Relaxed structures: Ba2Ga3Al4Ge

In Ba2Ga3Al4Ge, a fraction x of the Ge atoms was replaced by Si. Every composition used one cell of 20 atoms with 2 of these sites, and the atoms and the lattice relaxed.

Ba2Ga3Al4Ge (P-4m2), relaxed in SG4 (VASP):
{"group": "P-4m2", "cell": {"a": 4.552, "c": 10.622}, "sites": [["Al", "1c", 0.5, 0.5, 0.5], ["Al", "1d", 0, 0, 0.5], ["Al", "2g", 0, 0.5, 0.1246], ["Ba", "2g", 0, 0.5, 0.7532], ["Ga", "1a", 0, 0, 0], ["Ga", "2g", 0, 0.5, 0.3683], ["Ge", "1b", 0.5, 0.5, 0]]}

Ba2Ga3Al4Ge (P-4m2), relaxed in r2SCAN+D3(BJ) (our DFT code):
{"group": "P-4m2", "cell": {"a": 4.572, "c": 10.687}, "sites": [["Al", "1c", 0.5, 0.5, 0.5], ["Al", "1d", 0, 0, 0.5], ["Al", "2g", 0, 0.5, 0.1239], ["Ba", "2g", 0, 0.5, 0.7532], ["Ga", "1a", 0, 0, 0], ["Ga", "2g", 0, 0.5, 0.3686], ["Ge", "1b", 0.5, 0.5, 0]]}

Ba4Ga6Al8SiGe (I-42m), relaxed in PBEsol (our DFT code):
{"group": "I-42m", "cell": {"a": 6.428, "c": 21.262}, "sites": [["Al", "4d", 0, 0.5, 0.25], ["Al", "4e", 0, 0, 0.2501], ["Al", "8i", 0.2464, 0.2464, 0.0618], ["Ba", "8i", 0.2495, 0.2495, 0.3769], ["Ga", "4c", 0, 0.5, 0], ["Ga", "8i", 0.2495, 0.2495, 0.1839], ["Ge", "2b", 0, 0, 0.5], ["Si", "2a", 0, 0, 0]]}

Ba4Ga6Al8SiGe (I-42m), relaxed in SG4 (VASP):
{"group": "I-42m", "cell": {"a": 6.414, "c": 21.261}, "sites": [["Al", "4d", 0, 0.5, 0.25], ["Al", "4e", 0, 0, 0.2501], ["Al", "8i", 0.2464, 0.2464, 0.0619], ["Ba", "8i", 0.2495, 0.2495, 0.377], ["Ga", "4c", 0, 0.5, 0], ["Ga", "8i", 0.2495, 0.2495, 0.1839], ["Ge", "2b", 0, 0, 0.5], ["Si", "2a", 0, 0, 0]]}

Ba4Ga6Al8SiGe (I-42m), relaxed in r2SCAN+D3(BJ) (our DFT code):
{"group": "I-42m", "cell": {"a": 6.444, "c": 21.394}, "sites": [["Al", "4d", 0, 0.5, 0.25], ["Al", "4e", 0, 0, 0.2501], ["Al", "8i", 0.2465, 0.2465, 0.0616], ["Ba", "8i", 0.2493, 0.2493, 0.3769], ["Ga", "4c", 0, 0.5, 0], ["Ga", "8i", 0.2495, 0.2495, 0.184], ["Ge", "2b", 0, 0, 0.5], ["Si", "2a", 0, 0, 0]]}

Ba4Ga6Al8SiGe (I-42m), relaxed in HSE06 (our DFT code):
{"group": "I-42m", "cell": {"a": 6.478, "c": 21.571}, "sites": [["Al", "4d", 0, 0.5, 0.25], ["Al", "4e", 0, 0, 0.2502], ["Al", "8i", 0.246, 0.246, 0.0619], ["Ba", "8i", 0.2492, 0.2492, 0.3768], ["Ga", "4c", 0, 0.5, 0], ["Ga", "8i", 0.2493, 0.2493, 0.1838], ["Ge", "2b", 0, 0, 0.5], ["Si", "2a", 0, 0, 0]]}

Ba2Ga3Al4Si (P-4m2), relaxed in r2SCAN (our DFT code):
{"group": "P-4m2", "cell": {"a": 4.572, "c": 10.755}, "sites": [["Al", "1c", 0.5, 0.5, 0.5], ["Al", "1d", 0, 0, 0.5], ["Al", "2g", 0, 0.5, 0.122], ["Ba", "2g", 0, 0.5, 0.7545], ["Ga", "1a", 0, 0, 0], ["Ga", "2g", 0, 0.5, 0.3679], ["Si", "1b", 0.5, 0.5, 0]]}

Ba2Ga3Al4Si (P-4m2), relaxed in PBEsol (our DFT code):
{"group": "P-4m2", "cell": {"a": 4.53, "c": 10.633}, "sites": [["Al", "1c", 0.5, 0.5, 0.5], ["Al", "1d", 0, 0, 0.5], ["Al", "2g", 0, 0.5, 0.1229], ["Ba", "2g", 0, 0.5, 0.7547], ["Ga", "1a", 0, 0, 0], ["Ga", "2g", 0, 0.5, 0.3673], ["Si", "1b", 0.5, 0.5, 0]]}

Ba2Ga3Al4Si (P-4m2), relaxed in SG4 (VASP):
{"group": "P-4m2", "cell": {"a": 4.52, "c": 10.631}, "sites": [["Al", "1c", 0.5, 0.5, 0.5], ["Al", "1d", 0, 0, 0.5], ["Al", "2g", 0, 0.5, 0.123], ["Ba", "2g", 0, 0.5, 0.7548], ["Ga", "1a", 0, 0, 0], ["Ga", "2g", 0, 0.5, 0.3671], ["Si", "1b", 0.5, 0.5, 0]]}

Ba2Ga3Al4Si (P-4m2), relaxed in r2SCAN+D3(BJ) (our DFT code):
{"group": "P-4m2", "cell": {"a": 4.542, "c": 10.697}, "sites": [["Al", "1c", 0.5, 0.5, 0.5], ["Al", "1d", 0, 0, 0.5], ["Al", "2g", 0, 0.5, 0.1225], ["Ba", "2g", 0, 0.5, 0.7543], ["Ga", "1a", 0, 0, 0], ["Ga", "2g", 0, 0.5, 0.3677], ["Si", "1b", 0.5, 0.5, 0]]}

Ba2Ga3Al4Si (P-4m2), relaxed in HSE06 (our DFT code):
{"group": "P-4m2", "cell": {"a": 4.565, "c": 10.78}, "sites": [["Al", "1c", 0.5, 0.5, 0.5], ["Al", "1d", 0, 0, 0.5], ["Al", "2g", 0, 0.5, 0.123], ["Ba", "2g", 0, 0.5, 0.7545], ["Ga", "1a", 0, 0, 0], ["Ga", "2g", 0, 0.5, 0.3671], ["Si", "1b", 0.5, 0.5, 0]]}
